Relaxed structures: Sr2TiIrS6

Hydrostatic pressure was applied to Sr2TiIrS6. The atoms and the lattice relaxed at each pressure.

Sr2TiIrS6 (I4/m), at 1.5 GPa, relaxed in PBE (VASP):
{"group": "I4/m", "cell": {"a": 6.255, "c": 10.487}, "sites": [["Ir", "2a", 0, 0, 0], ["S", "4e", 0, 0, 0.2392], ["S", "8h", 0.163, 0.3344, 0.5], ["Sr", "4d", 0, 0.5, 0.25], ["Ti", "2b", 0, 0, 0.5]]}

Sr2TiIrS6 (I4/m), at 3 GPa, relaxed in PBE (VASP):
{"group": "I4/m", "cell": {"a": 6.223, "c": 10.414}, "sites": [["Ir", "2a", 0, 0, 0], ["S", "4e", 0, 0, 0.2399], ["S", "8h", 0.1618, 0.3353, 0.5], ["Sr", "4d", 0, 0.5, 0.25], ["Ti", "2b", 0, 0, 0.5]]}

Sr2TiIrS6 (I4/m), at 6 GPa, relaxed in PBE (VASP):
{"group": "I4/m", "cell": {"a": 6.164, "c": 10.293}, "sites": [["Ir", "2a", 0, 0, 0], ["S", "4e", 0, 0, 0.2411], ["S", "8h", 0.1597, 0.3371, 0.5], ["Sr", "4d", 0, 0.5, 0.25], ["Ti", "2b", 0, 0, 0.5]]}
